Relaxed structures: WTa3Se8

In WTa3Se8, every Se atom was replaced by S or Te. Each began in the structure of WTa3Se8, and the atoms and the lattice relaxed within its symmetry.

WTa3Se8 (P-6m2), relaxed in r2SCAN+rVV10 (VASP):
{"group": "P-6m2", "cell": {"a": 3.419, "c": 26.116}, "sites": [["Se", "2g", 0, 0, 0.1865], ["Se", "2g", 0, 0, 0.3148], ["Se", "2h", "1/3", "2/3", 0.0642], ["Se", "2h", "1/3", "2/3", 0.4377], ["Ta", "1a", 0, 0, 0], ["Ta", "2h", "1/3", "2/3", 0.2507], ["W", "1b", 0, 0, 0.5]]}

WTa3S8 (P-6m2), relaxed in r2SCAN+rVV10 (VASP):
{"group": "P-6m2", "cell": {"a": 3.288, "c": 24.72}, "sites": [["S", "2g", 0, 0, 0.187], ["S", "2g", 0, 0, 0.3138], ["S", "2h", "1/3", "2/3", 0.0634], ["S", "2h", "1/3", "2/3", 0.4383], ["Ta", "1a", 0, 0, 0], ["Ta", "2h", "1/3", "2/3", 0.2503], ["W", "1b", 0, 0, 0.5]]}

WTa3S8 (P-6m2), relaxed in rev-vdW-DF2 (VASP):
{"group": "P-6m2", "cell": {"a": 3.28, "c": 24.549}, "sites": [["S", "2g", 0, 0, 0.1858], ["S", "2g", 0, 0, 0.3147], ["S", "2h", "1/3", "2/3", 0.0644], ["S", "2h", "1/3", "2/3", 0.4373], ["Ta", "1a", 0, 0, 0], ["Ta", "2h", "1/3", "2/3", 0.2502], ["W", "1b", 0, 0, 0.5]]}

WTa3Te8 (P-6m2), relaxed in rev-vdW-DF2 (VASP):
{"group": "P-6m2", "cell": {"a": 3.635, "c": 27.88}, "sites": [["Ta", "1a", 0, 0, 0], ["Ta", "2h", "1/3", "2/3", 0.2511], ["Te", "2g", 0, 0, 0.1847], ["Te", "2g", 0, 0, 0.3174], ["Te", "2h", "1/3", "2/3", 0.0664], ["Te", "2h", "1/3", "2/3", 0.436], ["W", "1b", 0, 0, 0.5]]}

WTa3S8 (P-6m2), held on the lattice of WTa3Se8, relaxed in r2SCAN+rVV10 (VASP):
{"group": "P-6m2", "cell": {"a": 3.419, "c": 26.115}, "sites": [["S", "2g", 0, 0, 0.1926], ["S", "2g", 0, 0, 0.3099], ["S", "2h", "1/3", "2/3", 0.0586], ["S", "2h", "1/3", "2/3", 0.4429], ["Ta", "1a", 0, 0, 0], ["Ta", "2h", "1/3", "2/3", 0.2512], ["W", "1b", 0, 0, 0.5]]}

WTa3S8 (P-6m2), held on the lattice of WTa3Se8, relaxed in rev-vdW-DF2 (VASP):
{"group": "P-6m2", "cell": {"a": 3.41, "c": 25.964}, "sites": [["S", "2g", 0, 0, 0.1919], ["S", "2g", 0, 0, 0.3109], ["S", "2h", "1/3", "2/3", 0.0595], ["S", "2h", "1/3", "2/3", 0.4421], ["Ta", "1a", 0, 0, 0], ["Ta", "2h", "1/3", "2/3", 0.2513], ["W", "1b", 0, 0, 0.5]]}
